Relaxed structures: Pb2Sn3HgS6

One point defect at a time was put into Pb2Sn3HgS6: Sn vacancy (site 1 of 3); S-on-Sn antisite (site 1 of 3); Hg-on-Pb antisite (site 2 of 2). The perfect cell has 36 atoms. Its lattice was held, and the atoms relaxed.

A neutral Sn vacancy (site 1 of 3) in Pb2Sn3HgS6 (P1), 36-atom cell, relaxed in PBEsol:
35
Lattice="2.0747 4.1142 -8.0527 -6.7587 -2.052 -7.8147 -8.8379 6.1724 0.2349" pbc="T T T"
Pb -4.702 2.077 -15.831
Sn -8.007 4.125 -14.461
S -5.51 4.136 -13.803
Sn -11.183 6.282 -13.041
S -8.299 5.99 -12.616
Sn -5.757 6.125 -11.901
Sn -5.786 2.116 -11.849
S -2.58 1.98 -11.215
S -11.386 4.072 -11.003
Hg -9.07 8.243 -10.511
Hg -9.036 4.164 -10.444
S -6.652 0.035 -9.986
S -6.656 4.083 -9.865
S -6.719 8.246 -9.898
Pb -3.436 4.12 -9.32
Pb -12.282 6.195 -8.999
S -0.829 4.34 -8.424
S -9.589 6.118 -8.285
S -9.694 1.881 -8.142
Pb -6.781 2.054 -7.79
Pb -6.871 6.171 -7.747
S -3.908 2.138 -7.34
S -3.788 6.167 -7.212
S -12.766 4.042 -6.968
Sn -1.263 2.015 -6.61
Sn -10.112 4.155 -6.361
S -7.204 4.058 -5.667
S -7.215 8.267 -5.72
Sn -4.426 4.041 -5.15
S -1.52 4.266 -4.85
S -10.34 6.202 -4.457
Sn -7.905 6.203 -3.715
S -4.657 2.132 -3.263
Hg -2.318 2.001 -2.659
Pb -5.533 4.095 -1.255

A neutral S-on-Sn antisite (site 1 of 3) in Pb2Sn3HgS6 (P1), 36-atom cell, relaxed in PBEsol:
36
Lattice="2.0747 4.1142 -8.0527 -6.7587 -2.052 -7.8147 -8.8379 6.1724 0.2349" pbc="T T T"
Pb -4.695 2.039 -15.818
Sn -8.06 4.099 -14.484
S -5.583 4.141 -13.821
Sn -11.161 6.19 -13.024
S -8.435 5.953 -12.68
Sn -5.786 2.093 -11.927
S -11.427 4.055 -10.964
S -11.367 8.1 -11.004
Hg -9.046 4.069 -10.517
Hg -9.025 8.17 -10.498
S -6.356 0.018 -9.876
S -6.679 4.046 -9.885
S -6.702 8.276 -9.825
Pb -3.41 4.143 -9.466
Pb -12.208 6.165 -9.072
S -0.819 4.277 -8.409
S -9.561 6.087 -8.262
S -9.774 1.855 -8.179
Pb -6.768 2.028 -7.887
Pb -6.866 6.139 -7.831
S -3.931 2.26 -7.537
S -3.835 6.085 -7.197
S -12.803 4.027 -6.941
Sn -1.238 1.972 -6.646
Sn -10.104 4.047 -6.399
S -7.298 4.083 -5.701
S -7.346 8.219 -5.727
Sn -4.437 3.928 -5.355
S -1.55 4.246 -4.88
S -5.137 1.246 -4.452
S -10.339 6.13 -4.454
Sn -7.736 1.963 -3.919
Sn -7.823 6.098 -3.854
S -4.232 2.341 -2.931
Hg -1.932 1.599 -2.661
Pb -5.648 4.212 -1.145

A neutral Hg-on-Pb antisite (site 2 of 2) in Pb2Sn3HgS6 (P1), 36-atom cell, relaxed in PBEsol:
36
Lattice="2.0747 4.1142 -8.0527 -6.7587 -2.052 -7.8147 -8.8379 6.1724 0.2349" pbc="T T T"
Sn -8.011 4.112 -14.392
S -5.223 4.18 -13.778
Sn -11.234 6.123 -13.004
S -8.378 5.754 -12.004
Sn -5.747 2.025 -11.872
Sn -5.727 6.027 -11.757
S -2.544 2.056 -11.163
S -11.872 4.16 -11.095
Hg -8.994 8.272 -10.469
Hg -9.12 4.06 -10.404
S -6.622 0.059 -9.988
S -6.599 8.302 -9.915
S -5.757 4.113 -9.809
Hg -3.341 4.043 -9.318
Pb -12.327 6.206 -9.047
S -9.556 2.379 -8.671
S -0.979 4.239 -8.611
S -9.712 6.01 -8.185
Pb 1.993 4.117 -8.072
Pb -6.793 2.06 -7.788
Pb -6.775 6.123 -7.828
S -4.011 2.04 -7.094
S -4.006 6.28 -7.127
S -12.902 4.135 -7.043
Sn -1.272 2.027 -6.642
Sn -10.097 4.144 -6.396
S -7.252 4.147 -5.769
S -7.207 8.239 -5.782
Sn -4.416 0.03 -5.206
Sn -4.472 4.132 -5.21
S -1.515 4.217 -4.787
S -10.544 6.204 -4.582
Sn -7.861 6.171 -3.859
S -4.697 2.116 -3.269
Hg -2.325 1.978 -2.538
Pb -5.551 4.109 -1.228
